Relaxed structures: SrLaPd2As2

In SrLaPd2As2, a fraction x of the Sr atoms was replaced by Ca. Every composition used one cell of 12 atoms with 2 of these sites, and the atoms and the lattice relaxed.

SrLaPd2As2 (C2/m), relaxed in r2SCAN (our DFT code):
{"group": "C2/m", "cell": {"a": 7.535, "b": 4.342, "c": 8.465, "beta": 90.01}, "sites": [["As", "4i", 0.1665, 0.5, 0.261], ["La", "2c", 0, 0, 0.5], ["Pd", "4i", 0.1664, 0.5, 0.7438], ["Sr", "2a", 0, 0, 0]]}

SrLaPd2As2 (C2/m), relaxed in PBEsol (our DFT code):
{"group": "C2/m", "cell": {"a": 7.458, "b": 4.302, "c": 8.361, "beta": 90.01}, "sites": [["As", "4i", 0.1665, 0.5, 0.263], ["La", "2c", 0, 0, 0.5], ["Pd", "4i", 0.1665, 0.5, 0.7445], ["Sr", "2a", 0, 0, 0]]}

SrLaPd2As2 (C2/m), relaxed in BEEF-vdW (VASP):
{"group": "C2/m", "cell": {"a": 7.645, "b": 4.408, "c": 8.469, "beta": 90.02}, "sites": [["As", "4i", 0.1665, 0.5, 0.264], ["La", "2c", 0, 0, 0.5], ["Pd", "4i", 0.1665, 0.5, 0.7444], ["Sr", "2a", 0, 0, 0]]}

SrLaPd2As2 (C2/m), relaxed in HSE06 (our DFT code):
{"group": "C2/m", "cell": {"a": 7.534, "b": 4.336, "c": 8.452, "beta": 90.02}, "sites": [["As", "4i", 0.1663, 0.5, 0.2626], ["La", "2c", 0, 0, 0.5], ["Pd", "4i", 0.1663, 0.5, 0.7438], ["Sr", "2a", 0, 0, 0]]}

SrCaLa2Pd4As4 (C2/m), relaxed in PBEsol (our DFT code):
{"group": "C2/m", "cell": {"a": 18.024, "b": 4.286, "c": 7.438, "beta": 114.32}, "sites": [["As", "4i", 0.1279, 0.5, 0.9629], ["As", "4i", 0.1308, 0, 0.463], ["Ca", "2a", 0, 0, 0], ["La", "4i", 0.2494, 0, 0.2495], ["Pd", "4i", 0.1231, 0.5, 0.2888], ["Pd", "4i", 0.1251, 0, 0.7928], ["Sr", "2d", 0, 0.5, 0.5]]}

SrCaLa2Pd4As4 (C2/m), relaxed in BEEF-vdW (VASP):
{"group": "C2/m", "cell": {"a": 18.311, "b": 4.389, "c": 7.621, "beta": 114.56}, "sites": [["As", "4i", 0.1288, 0.5, 0.9638], ["As", "4i", 0.1313, 0, 0.4635], ["Ca", "2a", 0, 0, 0], ["La", "4i", 0.2494, 0, 0.2501], ["Pd", "4i", 0.123, 0.5, 0.2884], ["Pd", "4i", 0.1253, 0, 0.7931], ["Sr", "2d", 0, 0.5, 0.5]]}

SrCaLa2Pd4As4 (C2/m), relaxed in HSE06 (our DFT code):
{"group": "C2/m", "cell": {"a": 18.229, "b": 4.318, "c": 7.512, "beta": 114.28}, "sites": [["As", "4i", 0.1279, 0.5, 0.9633], ["As", "4i", 0.1305, 0, 0.4629], ["Ca", "2a", 0, 0, 0], ["La", "4i", 0.2495, 0, 0.2499], ["Pd", "4i", 0.1236, 0.5, 0.2889], ["Pd", "4i", 0.1255, 0, 0.7931], ["Sr", "2d", 0, 0.5, 0.5]]}

CaLaPd2As2 (C2/m), relaxed in r2SCAN (our DFT code):
{"group": "C2/m", "cell": {"a": 7.475, "b": 4.31, "c": 8.144, "beta": 90.03}, "sites": [["As", "4i", 0.1664, 0.5, 0.2513], ["Ca", "2a", 0, 0, 0], ["La", "2c", 0, 0, 0.5], ["Pd", "4i", 0.1666, 0.5, 0.7597]]}

CaLaPd2As2 (C2/m), relaxed in PBEsol (our DFT code):
{"group": "C2/m", "cell": {"a": 7.408, "b": 4.276, "c": 8.029, "beta": 90.01}, "sites": [["As", "4i", 0.1665, 0.5, 0.2532], ["Ca", "2a", 0, 0, 0], ["La", "2c", 0, 0, 0.5], ["Pd", "4i", 0.1667, 0.5, 0.7608]]}

CaLaPd2As2 (C2/m), relaxed in BEEF-vdW (VASP):
{"group": "C2/m", "cell": {"a": 7.586, "b": 4.376, "c": 8.158, "beta": 90.03}, "sites": [["As", "4i", 0.1665, 0.5, 0.2555], ["Ca", "2a", 0, 0, 0], ["La", "2c", 0, 0, 0.5], ["Pd", "4i", 0.1666, 0.5, 0.7604]]}

CaLaPd2As2 (C2/m), relaxed in HSE06 (our DFT code):
{"group": "C2/m", "cell": {"a": 7.476, "b": 4.307, "c": 8.137, "beta": 90.04}, "sites": [["As", "4i", 0.1663, 0.5, 0.2535], ["Ca", "2a", 0, 0, 0], ["La", "2c", 0, 0, 0.5], ["Pd", "4i", 0.1666, 0.5, 0.7594]]}
